Relaxed structures: Ta2MoVS8

One point defect at a time was put into Ta2MoVS8: S vacancy (next to 1 Mo and 2 Ta); S-on-Ta antisite (site 1 of 2); H interstitial. The perfect cell has 24 atoms. Its lattice was held, and the atoms relaxed.

Ta2MoVS8 (Pmm2), spin-polarized, relaxed in r2SCAN+D3(BJ):
{"group": "Pmm2", "cell": {"a": 3.263, "b": 12.187, "c": 5.645}, "sites": [["Mo", "1c", 0.5, 0, 0.3357], ["S", "2g", 0, 0.1253, 0.171], ["S", "2g", 0, 0.3767, 0.8266], ["S", "2h", 0.5, 0.1274, 0.6643], ["S", "2h", 0.5, 0.3738, 0.3392], ["Ta", "1a", 0, 0, 0.8307], ["Ta", "1b", 0, 0.5, 0.1644], ["V", "1d", 0.5, 0.5, 0.6668]]}

Ta2MoVS8 (Pmm2), spin-polarized, relaxed in rVV10:
{"group": "Pmm2", "cell": {"a": 3.303, "b": 12.25, "c": 5.72}, "sites": [["Mo", "1c", 0.5, 0, 0.3355], ["S", "2g", 0, 0.1269, 0.1714], ["S", "2g", 0, 0.376, 0.8253], ["S", "2h", 0.5, 0.1286, 0.6648], ["S", "2h", 0.5, 0.3729, 0.3398], ["Ta", "1a", 0, 0, 0.8323], ["Ta", "1b", 0, 0.5, 0.1641], ["V", "1d", 0.5, 0.5, 0.6656]]}

A neutral S vacancy (next to 1 Mo and 2 Ta) in Ta2MoVS8 (Pmm2), 24-atom cell, spin-polarized, relaxed in r2SCAN+D3(BJ):
23
Lattice="-3.2631 0 -5.6452 3.2631 0 -5.6452 0 -12.1869 0" pbc="T T T"
Ta 0.001 -6.09 -10.352
S -0.004 -10.662 -10.343
S 0.029 -1.552 -10.348
S -1.632 -10.654 -7.564
S 1.632 -1.444 -7.555
V -1.632 -6.088 -7.515
V 1.632 -6.086 -7.515
S -1.632 -1.58 -7.52
S 0.003 -7.592 -6.613
S 0.002 -4.585 -6.611
Ta -0.026 -0.028 -6.585
S 0.004 -10.662 -4.698
Ta -0.001 -6.09 -4.706
S -0.029 -1.552 -4.703
Mo -1.632 -12.185 -3.798
Mo 1.632 -0.024 -3.782
S -1.632 -7.628 -3.714
S 1.632 -7.628 -3.718
S 1.632 -4.552 -3.719
S -1.632 -4.55 -3.715
S -0.003 -7.592 -0.967
S -0.002 -4.585 -0.966
Ta 0.026 -0.028 -0.94

A neutral S vacancy (next to 1 Mo and 2 Ta) in Ta2MoVS8 (Pmm2), 24-atom cell, spin-polarized, relaxed in rVV10:
23
Lattice="-3.3028 0 -5.7197 3.3028 0 -5.7197 0 -12.2497 0" pbc="T T T"
S -0.002 -10.696 -10.489
Ta 0 -6.122 -10.48
S 0.032 -1.567 -10.487
S -1.651 -10.694 -7.669
S 1.651 -1.481 -7.663
V -1.651 -6.119 -7.613
V 1.651 -6.121 -7.613
S -1.651 -1.598 -7.623
S 0.002 -7.641 -6.7
S 0.002 -4.604 -6.698
Ta -0.015 -0.026 -6.682
S 0.002 -10.696 -4.769
Ta 0 -6.122 -4.761
S -0.032 -1.567 -4.767
Mo -1.651 -12.231 -3.849
S -1.651 -7.681 -3.751
S 1.651 -7.68 -3.754
S -1.651 -4.566 -3.752
S 1.651 -4.567 -3.757
Mo 1.651 -0.021 -3.838
S -0.002 -7.641 -0.98
S -0.002 -4.604 -0.978
Ta 0.015 -0.026 -0.962

A neutral S-on-Ta antisite (site 1 of 2) in Ta2MoVS8 (Pmm2), 24-atom cell, spin-polarized, relaxed in r2SCAN+D3(BJ):
24
Lattice="-3.2631 0 -5.6452 3.2631 0 -5.6452 0 -12.1869 0" pbc="T T T"
Ta -0.031 -6.089 -10.356
S -0.013 -10.659 -10.311
S -0.013 -1.518 -10.311
S -1.745 -10.605 -7.62
S 1.598 -10.627 -7.565
S -1.745 -1.572 -7.62
S 1.598 -1.551 -7.565
V -1.663 -6.089 -7.521
V 1.604 -6.089 -7.515
S -0.031 -7.592 -6.617
S -0.031 -4.586 -6.617
S 0.636 -12.182 -6.185
S -0.101 -10.643 -4.658
Ta -0.027 -6.089 -4.712
S -0.101 -1.534 -4.658
Mo -1.644 -12.182 -3.721
Mo 1.535 -12.182 -3.748
S -1.659 -7.626 -3.718
S 1.602 -7.627 -3.725
S -1.659 -4.552 -3.718
S 1.602 -4.55 -3.725
Ta 0.01 -12.182 -1.007
S -0.03 -7.592 -0.968
S -0.03 -4.585 -0.968

A neutral S-on-Ta antisite (site 1 of 2) in Ta2MoVS8 (Pmm2), 24-atom cell, spin-polarized, relaxed in rVV10:
24
Lattice="-3.3028 0 -5.7197 3.3028 0 -5.7197 0 -12.2497 0" pbc="T T T"
Ta -0.024 -6.12 -10.489
S -0.024 -10.697 -10.447
S -0.024 -1.543 -10.447
S -1.773 -10.652 -7.719
S 1.619 -10.654 -7.676
S -1.773 -1.588 -7.719
S 1.619 -1.586 -7.676
V -1.675 -6.12 -7.625
V 1.631 -6.12 -7.619
S -0.024 -7.637 -6.71
S -0.024 -4.603 -6.71
S 0.639 -12.245 -6.268
Ta -0.018 -6.12 -4.77
S -0.114 -10.67 -4.71
S -0.114 -1.57 -4.71
Mo -1.674 -12.245 -3.775
Mo 1.543 -12.245 -3.798
S -1.672 -7.674 -3.762
S 1.629 -7.677 -3.766
S -1.672 -4.566 -3.762
S 1.629 -4.563 -3.766
Ta -0.007 -12.245 -1.017
S -0.022 -7.637 -0.988
S -0.022 -4.603 -0.988

A neutral H interstitial in Ta2MoVS8 (Pmm2), 24-atom cell, spin-polarized, relaxed in r2SCAN+D3(BJ):
25
Lattice="-3.2631 0 -5.6452 3.2631 0 -5.6452 0 -12.1869 0" pbc="T T T"
S 0.038 -10.69 -10.286
Ta 0.038 -6.079 -10.338
S 0.038 -1.565 -10.285
S -1.597 -10.671 -7.503
S 1.673 -10.671 -7.503
V -1.684 -6.099 -7.548
V 1.76 -6.099 -7.548
S -1.594 -1.585 -7.502
S 1.671 -1.585 -7.502
H 0.038 -8.816 -6.622
S 0.038 -7.455 -6.607
S 0.038 -4.705 -6.586
Ta 0.038 -0.041 -6.557
S 0.038 -10.695 -4.641
Ta 0.038 -6.067 -4.568
S 0.038 -1.564 -4.641
S -1.599 -7.642 -3.708
S 1.675 -7.642 -3.708
S -1.608 -4.534 -3.685
S 1.684 -4.534 -3.685
Mo -1.598 -0.035 -3.715
Mo 1.674 -0.035 -3.715
S 0.038 -7.61 -0.942
S 0.038 -4.582 -0.949
Ta 0.038 -0.038 -0.91

A neutral H interstitial in Ta2MoVS8 (Pmm2), 24-atom cell, spin-polarized, relaxed in rVV10:
25
Lattice="-3.3028 0 -5.7197 3.3028 0 -5.7197 0 -12.2497 0" pbc="T T T"
Ta 0.039 -6.113 -10.459
S 0.039 -10.727 -10.427
S 0.039 -1.589 -10.425
V -1.731 -6.127 -7.652
V 1.808 -6.127 -7.652
S -1.616 -10.713 -7.605
S 1.694 -10.713 -7.605
S -1.613 -1.608 -7.604
S 1.691 -1.608 -7.604
H 0.039 -8.86 -6.722
S 0.039 -7.485 -6.703
S 0.039 -4.732 -6.684
Ta 0.039 -0.041 -6.644
S 0.039 -10.731 -4.706
S 0.039 -1.589 -4.706
Ta 0.039 -6.102 -4.607
Mo -1.616 -0.034 -3.77
Mo 1.693 -0.034 -3.77
S -1.618 -7.697 -3.743
S 1.696 -7.697 -3.743
S -1.629 -4.546 -3.726
S 1.706 -4.546 -3.726
S 0.039 -7.661 -0.958
S 0.039 -4.596 -0.959
Ta 0.039 -0.037 -0.921
